Relaxed structures: ScNbS2Se2

Sheets with different numbers of (100) layers were taken from layered ScNbS2Se2, stacked as in the bulk. Indices refer to the conventional cell of the ordered crystal (C2/m). Each sheet stands free in vacuum, and its atoms and in-plane lattice relaxed.

A sheet of ScNbS2Se2 (C2/m), 1 layer, relaxed in PBE+D3(BJ) (VASP):
6
Lattice="6.2471 0 0 0 3.5128 0 0 0 16.2498" pbc="T T F"
Se 1.135 1.756 6.481
S 4.131 0 6.702
Sc 0 0 8.125
Nb 3.124 1.756 8.125
S 2.116 0 9.548
Se 5.112 1.756 9.769

A sheet of ScNbS2Se2 (C2/m), 2 layers, relaxed in PBE+D3(BJ) (VASP):
12
Lattice="6.2473 0 0 0 3.5094 0 0 0 22.2769" pbc="T T F"
Se 1.165 1.755 6.45
S 4.151 0 6.673
Sc 0.025 0 8.083
Nb 3.152 1.755 8.108
S 2.137 0 9.522
Se 5.139 1.755 9.727
Se 0.345 0 12.55
S 3.347 1.755 12.755
Nb 2.332 0 14.169
Sc 5.459 1.755 14.194
S 1.333 1.755 15.604
Se 4.318 0 15.827
